Relaxed structures: PdSb

Films of PdSb were cut with (10-10) or (11-20) faces. Each has the bulk's composition, and bare surfaces. The in-plane lattice was held at the bulk's, and all atoms relaxed.

The (10-10) surface of PdSb (P63/mmc), 10.6 Å film, relaxed in PBEsol (VASP):
12
Lattice="4.0874 0 0 0 5.5733 0 0 0 22.4395" pbc="T T F"
Sb 0 1.393 6.701
Pd 2.044 0.023 7.814
Pd 2.044 2.764 7.814
Sb 0 4.18 8.788
Sb 2.044 1.393 10.118
Pd 0 0 11.22
Pd 0 2.787 11.22
Sb 2.044 4.18 12.322
Sb 0 1.393 13.651
Pd 2.044 2.809 14.625
Pd 2.044 5.551 14.625
Sb 0 4.18 15.738

The (11-20) surface of PdSb (P63/mmc), 12.3 Å film, relaxed in PBEsol (VASP):
24
Lattice="5.5733 0 0 0 7.0796 0 0 0 23.2186" pbc="T T F"
Sb 4.18 1.25 6.497
Sb 1.393 5.83 6.497
Pd 0 3.54 6.758
Pd 2.787 3.54 6.758
Pd 0 0 8.505
Pd 2.787 0 8.505
Sb 1.393 2.316 8.584
Sb 4.18 4.764 8.584
Sb 4.18 1.176 10.579
Pd 0 3.54 10.615
Pd 2.787 3.54 10.615
Sb 1.393 5.904 10.579
Pd 0 0 12.604
Pd 2.787 0 12.604
Sb 1.393 2.364 12.639
Sb 4.18 4.716 12.639
Sb 4.18 1.224 14.635
Sb 1.393 5.856 14.635
Pd 0 3.54 14.714
Pd 2.787 3.54 14.714
Pd 0 0 16.46
Pd 2.787 0 16.46
Sb 1.393 2.29 16.721
Sb 4.18 4.79 16.721
